Computed properties of In3AlO5S (Cm)

This crystal was modelled from Ga3AlO5S (Cm; itself made from Ga2O3 by substitution) by replacing Ga by In.

PBEsol: plane-wave DFT (VASP), gave the structure
PBE0@PBE: hybrid DFT (GPAW), at the PBEsol geometry
MACE-MPA-0: machine-learned potential, relaxed for itself
mBJ: DFT with a model potential (VASP), at the PBEsol geometry

Computing times, on virtual CPUs of a shared server
Method | k-points | One run
PBEsol (VASP) | 9×5×9 | not given
mBJ (VASP) | 9×5×9 | not given
PBE0@PBE (GPAW) | 5×3×5 | 18 min on 8 CPUs
MACE-MPA-0 | n/a | under 1 s on 1 CPU
One run is the wall time to compute the 10-atom cell from scratch, at fixed geometry with those k-points, plus any analysis of its bands, orbitals and charges, which differs between methods.

A machine-learned potential finds that this structure, once disturbed, distorts and gains at least 18 meV per atom. The formation energy's elemental references include the S8 molecule.

Property | Method and value
Band gap (eV) | PBEsol gives 0.54, PBE0@PBE gives 2.28, mBJ gives 2.46
Formation energy (eV/atom) | PBEsol gives −1.717, MACE-MPA-0 gives −1.752
Volume per atom (Å³) | PBEsol gives 13.15, MACE-MPA-0 gives 13.54
Harmonic-mean electron mass (m_e) | PBEsol gives 0.167

In PBEsol the gap is indirect; the valence edge is mainly S p.

At 0 K, MACE-MPA-0 finds it unstable, with imaginary vibration at the zone centre (down to 108i cm⁻¹).

Monoclinic, Cm (No. 8), with a = 11.856 Å, b = 3.361 Å, c = 6.691 Å, β = 99.4°
O 2a (0.5052, 0, 0.653), 2a (0.4856, 0, 0.210), 2a (0.8291, 0, 0.471), 2a (0.1881, 0, 0.621), 2a (0.8763, 0, 0.846)
Al 2a (0.3474, 0, 0.648)
S 2a (0.1977, 0, 0.131)
In 2a (0.6369, 0, 0.422), 2a (0.8741, 0, 0.169), 2a (0.0597, 0, 0.829)

Al has 6 O at 1.86 to 2.13 Å.